Relaxed structures: CsCuCl2Br

Films of CsCuCl2Br with (100) faces were cut to different thicknesses. Each has the bulk's composition, and bare surfaces. Indices refer to the conventional cell of the ordered crystal (Cmcm). On the hexagonal axes of the simpler crystal in which Cl and Br aren't told apart, (100) is of the type {11-20}. The in-plane lattice was held at the bulk's, and all atoms relaxed.

The (100) surface of CsCuCl2Br (Cmcm), 7.2 Å film, spin-polarized, relaxed in PBEsol:
20
Lattice="12.422 0 0 0 6.004 0 0 0 19.8625" pbc="T T F"
Cl 6.999 1.375 6.574
Cl 5.423 4.377 6.574
Br 3.838 1.375 8.091
Cu 6.211 2.876 8.101
Br 8.584 4.377 8.091
Cu 6.211 5.878 8.101
Cs 10.16 1.375 8.28
Cs 2.262 4.377 8.28
Cl 6.979 1.375 9.746
Cl 5.443 4.377 9.746
Cl 0.768 1.375 10.116
Cl 11.654 4.377 10.116
Cs 3.949 1.375 11.583
Cs 8.473 4.377 11.583
Br 10.049 1.375 11.771
Cu 0 2.876 11.762
Br 2.373 4.377 11.771
Cu 0 5.878 11.762
Cl 0.788 1.375 13.289
Cl 11.634 4.377 13.289

The (100) surface of CsCuCl2Br (Cmcm), 10.8 Å film, spin-polarized, relaxed in PBEsol:
30
Lattice="12.422 0 0 0 6.004 0 0 0 23.4764" pbc="T T F"
Cl 7 1.375 6.554
Cl 5.422 4.377 6.554
Br 3.876 1.375 8.125
Cu 6.211 2.876 8.09
Br 8.546 4.377 8.125
Cu 6.211 5.878 8.09
Cs 10.179 1.375 8.268
Cs 2.243 4.377 8.268
Cl 7.001 1.375 9.719
Cl 5.421 4.377 9.719
Cl 0.854 1.375 10.1
Cl 11.568 4.377 10.1
Cs 4.099 1.375 11.738
Br 10.199 1.375 11.738
Cu 0 2.876 11.738
Br 2.223 4.377 11.738
Cs 8.323 4.377 11.738
Cu 0 5.878 11.738
Cl 0.854 1.375 13.377
Cl 11.568 4.377 13.377
Cl 7.001 1.375 13.758
Cl 5.421 4.377 13.758
Cs 10.179 1.375 15.208
Cs 2.243 4.377 15.208
Br 3.876 1.375 15.352
Cu 6.211 2.876 15.387
Br 8.546 4.377 15.352
Cu 6.211 5.878 15.387
Cl 7 1.375 16.923
Cl 5.422 4.377 16.923

The (100) surface of CsCuCl2Br (Cmcm), 14.5 Å film, spin-polarized, relaxed in PBEsol:
40
Lattice="12.422 0 0 0 6.004 0 0 0 27.0904" pbc="T T F"
Cl 7 1.375 6.546
Cl 5.422 4.377 6.546
Br 3.88 1.375 8.126
Cu 6.211 2.876 8.082
Br 8.542 4.377 8.126
Cu 6.211 5.878 8.082
Cs 10.184 1.375 8.275
Cs 2.238 4.377 8.275
Cl 7.004 1.375 9.709
Cl 5.418 4.377 9.709
Cl 0.859 1.375 10.075
Cl 11.563 4.377 10.075
Cs 4.128 1.375 11.744
Cu 0 2.876 11.724
Cs 8.294 4.377 11.744
Cu 0 5.878 11.724
Br 10.229 1.375 11.752
Br 2.193 4.377 11.752
Cl 0.878 1.375 13.344
Cl 11.544 4.377 13.344
Cl 7.089 1.375 13.746
Cl 5.333 4.377 13.746
Br 4.018 1.375 15.338
Cs 10.339 1.375 15.347
Cs 2.083 4.377 15.347
Br 8.404 4.377 15.338
Cu 6.211 2.876 15.366
Cu 6.211 5.878 15.366
Cl 7.07 1.375 17.015
Cl 5.352 4.377 17.015
Cl 0.793 1.375 17.381
Cl 11.629 4.377 17.381
Cs 3.973 1.375 18.815
Cs 8.449 4.377 18.815
Br 10.091 1.375 18.965
Cu 0 2.876 19.008
Br 2.331 4.377 18.965
Cu 0 5.878 19.008
Cl 0.789 1.375 20.545
Cl 11.633 4.377 20.545
